Relaxed structures: MgCdHg4Te6

Biaxial strain was applied to MgCdHg4Te6 in the (0001) plane. Positive strain is tensile. Indices refer to the conventional cell of the ordered crystal (P3m1). The atoms and the rest of the lattice relaxed, so that the only stress is the imposed one.

MgCdHg4Te6 (P3m1), relaxed in GAM (VASP):
{"group": "P3m1", "cell": {"a": 4.789, "c": 23.388}, "sites": [["Cd", "1c", "2/3", "1/3", 0.0857], ["Hg", "1a", 0, 0, 0.2526], ["Hg", "1a", 0, 0, 0.7484], ["Hg", "1b", "1/3", "2/3", 0.9173], ["Hg", "1c", "2/3", "1/3", 0.5791], ["Mg", "1b", "1/3", "2/3", 0.4177], ["Te", "1a", 0, 0, 0.1267], ["Te", "1a", 0, 0, 0.6226], ["Te", "1b", "1/3", "2/3", 0.2956], ["Te", "1b", "1/3", "2/3", 0.7914], ["Te", "1c", "2/3", "1/3", 0.4528], ["Te", "1c", "2/3", "1/3", 0.96]]}

MgCdHg4Te6 (P3m1), relaxed in HSE06 (VASP):
{"group": "P3m1", "cell": {"a": 4.636, "c": 22.615}, "sites": [["Cd", "1c", "2/3", "1/3", 0.0845], ["Hg", "1a", 0, 0, 0.2517], ["Hg", "1a", 0, 0, 0.7493], ["Hg", "1b", "1/3", "2/3", 0.9166], ["Hg", "1c", "2/3", "1/3", 0.5815], ["Mg", "1b", "1/3", "2/3", 0.4179], ["Te", "1a", 0, 0, 0.1262], ["Te", "1a", 0, 0, 0.6235], ["Te", "1b", "1/3", "2/3", 0.2939], ["Te", "1b", "1/3", "2/3", 0.791], ["Te", "1c", "2/3", "1/3", 0.4554], ["Te", "1c", "2/3", "1/3", 0.9586]]}

MgCdHg4Te6 (P3m1), +0.5% biaxial strain in the (0001) plane, relaxed in r2SCAN (our DFT code):
{"group": "P3m1", "cell": {"a": 4.663, "c": 22.55}, "sites": [["Cd", "1c", "2/3", "1/3", 0.0851], ["Hg", "1a", 0, 0, 0.2519], ["Hg", "1a", 0, 0, 0.7497], ["Hg", "1b", "1/3", "2/3", 0.9173], ["Hg", "1c", "2/3", "1/3", 0.5815], ["Mg", "1b", "1/3", "2/3", 0.418], ["Te", "1a", 0, 0, 0.1255], ["Te", "1a", 0, 0, 0.6233], ["Te", "1b", "1/3", "2/3", 0.2934], ["Te", "1b", "1/3", "2/3", 0.7911], ["Te", "1c", "2/3", "1/3", 0.4544], ["Te", "1c", "2/3", "1/3", 0.9588]]}

MgCdHg4Te6 (P3m1), +0.5% biaxial strain in the (0001) plane, relaxed in PBEsol (our DFT code):
{"group": "P3m1", "cell": {"a": 4.624, "c": 22.339}, "sites": [["Cd", "1c", "2/3", "1/3", 0.0849], ["Hg", "1a", 0, 0, 0.2515], ["Hg", "1a", 0, 0, 0.7499], ["Hg", "1b", "1/3", "2/3", 0.9176], ["Hg", "1c", "2/3", "1/3", 0.5819], ["Mg", "1b", "1/3", "2/3", 0.4177], ["Te", "1a", 0, 0, 0.1251], ["Te", "1a", 0, 0, 0.6237], ["Te", "1b", "1/3", "2/3", 0.2925], ["Te", "1b", "1/3", "2/3", 0.7914], ["Te", "1c", "2/3", "1/3", 0.4551], ["Te", "1c", "2/3", "1/3", 0.9587]]}

MgCdHg4Te6 (P3m1), +0.5% biaxial strain in the (0001) plane, relaxed in HSE06 (VASP):
{"group": "P3m1", "cell": {"a": 4.659, "c": 22.527}, "sites": [["Cd", "1c", "2/3", "1/3", 0.0848], ["Hg", "1a", 0, 0, 0.252], ["Hg", "1a", 0, 0, 0.7496], ["Hg", "1b", "1/3", "2/3", 0.9169], ["Hg", "1c", "2/3", "1/3", 0.5817], ["Mg", "1b", "1/3", "2/3", 0.4181], ["Te", "1a", 0, 0, 0.1259], ["Te", "1a", 0, 0, 0.6232], ["Te", "1b", "1/3", "2/3", 0.2937], ["Te", "1b", "1/3", "2/3", 0.7907], ["Te", "1c", "2/3", "1/3", 0.455], ["Te", "1c", "2/3", "1/3", 0.9584]]}

MgCdHg4Te6 (P3m1), +1% biaxial strain in the (0001) plane, relaxed in r2SCAN (our DFT code):
{"group": "P3m1", "cell": {"a": 4.686, "c": 22.464}, "sites": [["Cd", "1c", "2/3", "1/3", 0.0854], ["Hg", "1a", 0, 0, 0.2523], ["Hg", "1a", 0, 0, 0.75], ["Hg", "1b", "1/3", "2/3", 0.9177], ["Hg", "1c", "2/3", "1/3", 0.5817], ["Mg", "1b", "1/3", "2/3", 0.4181], ["Te", "1a", 0, 0, 0.1252], ["Te", "1a", 0, 0, 0.623], ["Te", "1b", "1/3", "2/3", 0.2931], ["Te", "1b", "1/3", "2/3", 0.7909], ["Te", "1c", "2/3", "1/3", 0.454], ["Te", "1c", "2/3", "1/3", 0.9586]]}

MgCdHg4Te6 (P3m1), +1% biaxial strain in the (0001) plane, relaxed in PBEsol (our DFT code):
{"group": "P3m1", "cell": {"a": 4.647, "c": 22.242}, "sites": [["Cd", "1c", "2/3", "1/3", 0.0852], ["Hg", "1a", 0, 0, 0.2519], ["Hg", "1a", 0, 0, 0.7503], ["Hg", "1b", "1/3", "2/3", 0.9179], ["Hg", "1c", "2/3", "1/3", 0.5822], ["Mg", "1b", "1/3", "2/3", 0.4179], ["Te", "1a", 0, 0, 0.1248], ["Te", "1a", 0, 0, 0.6234], ["Te", "1b", "1/3", "2/3", 0.2922], ["Te", "1b", "1/3", "2/3", 0.791], ["Te", "1c", "2/3", "1/3", 0.4547], ["Te", "1c", "2/3", "1/3", 0.9584]]}

MgCdHg4Te6 (P3m1), +1% biaxial strain in the (0001) plane, relaxed in HSE06 (VASP):
{"group": "P3m1", "cell": {"a": 4.683, "c": 22.441}, "sites": [["Cd", "1c", "2/3", "1/3", 0.0851], ["Hg", "1a", 0, 0, 0.2522], ["Hg", "1a", 0, 0, 0.7499], ["Hg", "1b", "1/3", "2/3", 0.9172], ["Hg", "1c", "2/3", "1/3", 0.582], ["Mg", "1b", "1/3", "2/3", 0.4184], ["Te", "1a", 0, 0, 0.1256], ["Te", "1a", 0, 0, 0.6229], ["Te", "1b", "1/3", "2/3", 0.2934], ["Te", "1b", "1/3", "2/3", 0.7904], ["Te", "1c", "2/3", "1/3", 0.4547], ["Te", "1c", "2/3", "1/3", 0.9581]]}

MgCdHg4Te6 (P3m1), +1.5% biaxial strain in the (0001) plane, relaxed in r2SCAN (our DFT code):
{"group": "P3m1", "cell": {"a": 4.709, "c": 22.358}, "sites": [["Cd", "1c", "2/3", "1/3", 0.0857], ["Hg", "1a", 0, 0, 0.2526], ["Hg", "1a", 0, 0, 0.7504], ["Hg", "1b", "1/3", "2/3", 0.9181], ["Hg", "1c", "2/3", "1/3", 0.5821], ["Mg", "1b", "1/3", "2/3", 0.4183], ["Te", "1a", 0, 0, 0.1249], ["Te", "1a", 0, 0, 0.6227], ["Te", "1b", "1/3", "2/3", 0.2928], ["Te", "1b", "1/3", "2/3", 0.7905], ["Te", "1c", "2/3", "1/3", 0.4537], ["Te", "1c", "2/3", "1/3", 0.9582]]}

MgCdHg4Te6 (P3m1), +1.5% biaxial strain in the (0001) plane, relaxed in PBEsol (our DFT code):
{"group": "P3m1", "cell": {"a": 4.67, "c": 22.136}, "sites": [["Cd", "1c", "2/3", "1/3", 0.0855], ["Hg", "1a", 0, 0, 0.2523], ["Hg", "1a", 0, 0, 0.7507], ["Hg", "1b", "1/3", "2/3", 0.9183], ["Hg", "1c", "2/3", "1/3", 0.5826], ["Mg", "1b", "1/3", "2/3", 0.4183], ["Te", "1a", 0, 0, 0.1245], ["Te", "1a", 0, 0, 0.623], ["Te", "1b", "1/3", "2/3", 0.2919], ["Te", "1b", "1/3", "2/3", 0.7907], ["Te", "1c", "2/3", "1/3", 0.4543], ["Te", "1c", "2/3", "1/3", 0.9581]]}

MgCdHg4Te6 (P3m1), +1.5% biaxial strain in the (0001) plane, relaxed in GAM (VASP):
{"group": "P3m1", "cell": {"a": 4.861, "c": 23.158}, "sites": [["Cd", "1c", "2/3", "1/3", 0.0864], ["Hg", "1a", 0, 0, 0.2534], ["Hg", "1a", 0, 0, 0.7494], ["Hg", "1b", "1/3", "2/3", 0.9181], ["Hg", "1c", "2/3", "1/3", 0.5798], ["Mg", "1b", "1/3", "2/3", 0.4175], ["Te", "1a", 0, 0, 0.1262], ["Te", "1a", 0, 0, 0.6222], ["Te", "1b", "1/3", "2/3", 0.2947], ["Te", "1b", "1/3", "2/3", 0.7909], ["Te", "1c", "2/3", "1/3", 0.4519], ["Te", "1c", "2/3", "1/3", 0.9596]]}

MgCdHg4Te6 (P3m1), +1.5% biaxial strain in the (0001) plane, relaxed in HSE06 (VASP):
{"group": "P3m1", "cell": {"a": 4.706, "c": 22.375}, "sites": [["Cd", "1c", "2/3", "1/3", 0.0854], ["Hg", "1a", 0, 0, 0.2524], ["Hg", "1a", 0, 0, 0.7502], ["Hg", "1b", "1/3", "2/3", 0.9175], ["Hg", "1c", "2/3", "1/3", 0.582], ["Mg", "1b", "1/3", "2/3", 0.4186], ["Te", "1a", 0, 0, 0.1253], ["Te", "1a", 0, 0, 0.6227], ["Te", "1b", "1/3", "2/3", 0.2933], ["Te", "1b", "1/3", "2/3", 0.7902], ["Te", "1c", "2/3", "1/3", 0.4543], ["Te", "1c", "2/3", "1/3", 0.958]]}

MgCdHg4Te6 (P3m1), +1.5% biaxial strain in the (0001) plane, other dimensions held, relaxed in r2SCAN (our DFT code):
{"group": "P3m1", "cell": {"a": 4.709, "c": 22.636}, "sites": [["Cd", "1c", "2/3", "1/3", 0.0853], ["Hg", "1a", 0, 0, 0.2521], ["Hg", "1a", 0, 0, 0.7499], ["Hg", "1b", "1/3", "2/3", 0.9176], ["Hg", "1c", "2/3", "1/3", 0.5817], ["Mg", "1b", "1/3", "2/3", 0.4179], ["Te", "1a", 0, 0, 0.1253], ["Te", "1a", 0, 0, 0.6233], ["Te", "1b", "1/3", "2/3", 0.2931], ["Te", "1b", "1/3", "2/3", 0.7911], ["Te", "1c", "2/3", "1/3", 0.4543], ["Te", "1c", "2/3", "1/3", 0.9586]]}

MgCdHg4Te6 (P3m1), +1.5% biaxial strain in the (0001) plane, other dimensions held, relaxed in PBEsol (our DFT code):
{"group": "P3m1", "cell": {"a": 4.67, "c": 22.432}, "sites": [["Cd", "1c", "2/3", "1/3", 0.085], ["Hg", "1a", 0, 0, 0.2516], ["Hg", "1a", 0, 0, 0.7502], ["Hg", "1b", "1/3", "2/3", 0.9177], ["Hg", "1c", "2/3", "1/3", 0.5823], ["Mg", "1b", "1/3", "2/3", 0.4177], ["Te", "1a", 0, 0, 0.1249], ["Te", "1a", 0, 0, 0.6237], ["Te", "1b", "1/3", "2/3", 0.2922], ["Te", "1b", "1/3", "2/3", 0.7912], ["Te", "1c", "2/3", "1/3", 0.4552], ["Te", "1c", "2/3", "1/3", 0.9585]]}

MgCdHg4Te6 (P3m1), +1.5% biaxial strain in the (0001) plane, other dimensions held, relaxed in HSE06 (VASP):
{"group": "P3m1", "cell": {"a": 4.706, "c": 22.616}, "sites": [["Cd", "1c", "2/3", "1/3", 0.0849], ["Hg", "1a", 0, 0, 0.2519], ["Hg", "1a", 0, 0, 0.7499], ["Hg", "1b", "1/3", "2/3", 0.917], ["Hg", "1c", "2/3", "1/3", 0.5821], ["Mg", "1b", "1/3", "2/3", 0.4183], ["Te", "1a", 0, 0, 0.1256], ["Te", "1a", 0, 0, 0.6231], ["Te", "1b", "1/3", "2/3", 0.2935], ["Te", "1b", "1/3", "2/3", 0.7905], ["Te", "1c", "2/3", "1/3", 0.4551], ["Te", "1c", "2/3", "1/3", 0.9582]]}
